Crystal record: Bi4Sb4SeSTe10 (P1)

This crystal was modelled from Bi2Sb2SeTe5 (Cm; itself made from Sb2Te3 by substitution) by replacing 50% of the Se by S in an ordered pattern.

Method
LDA: plane-wave DFT (GPAW), gave the structure
PBE0: hybrid DFT (VASP), at the LDA geometry
SevenNet-l3i5+D3(BJ): machine-learned potential, relaxed for itself

Computing times, on virtual CPUs of a shared server
Method | k-points | One run
LDA (GPAW) | 3×3×2 | 12 min on 8 CPUs
GLLB-SC (GPAW) | 3×3×2 | 5.4 min on 6 CPUs
PBE0 (VASP) | 2×2×1 | not given
SevenNet-l3i5+D3(BJ) | n/a | 1.8 s on 1 CPU
One run is the wall time to compute the 20-atom cell from scratch, at fixed geometry with those k-points, plus any analysis of its bands, orbitals and charges, which differs between methods.

Spin-orbit coupling is left out of the properties listed below, though the crystal holds Bi and Te. The formation energy's elemental references include the S8 molecule.

Structure
The crystal is triclinic (P1). Its primitive cell in extended XYZ format, in Å:
20
Lattice="8.4553 0.0029 0.011 -4.2179 0.8712 7.2798 -2.1173 -9.9226 0.0131" pbc="T T T"
S 4.232 -6.468 0.922
Se -0.004 -6.295 0.868
Sb 2.12 -1.838 1.446
Sb 6.344 -1.816 1.455
Sb 2.156 -7.586 2.144
Sb -2.167 -7.591 2.134
Te 2.12 -5.633 4.365
Te -2.111 -5.636 4.356
Te 2.114 -2.95 6.601
Te -2.098 -2.951 6.588
Te 0.003 0 0.031
Te 2.11 -9.915 0.057
Te 4.228 -3.376 2.791
Te 0.001 -3.366 2.799
Te 4.224 -9.393 3.622
Te 0.005 -9.362 3.613
Bi 4.224 -1.361 5.098
Bi 0.017 -1.345 5.097
Bi -4.222 -7.185 5.888
Bi 0.007 -7.212 5.896

Stability
At 0 K, SevenNet-l3i5+D3(BJ) finds no imaginary vibration in a supercell of 80 atoms.

Properties
Band gap (eV): LDA gives 0.17, PBE0 gives 1.03
Formation energy (eV/atom): LDA gives −0.172, SevenNet-l3i5+D3(BJ) gives −0.214
Volume per atom (Å³): LDA gives 30.56, SevenNet-l3i5+D3(BJ) gives 31.49
Bulk modulus (GPa): SevenNet-l3i5+D3(BJ) gives 37

The LDA gap is so narrow that the bands may be crossed or inverted.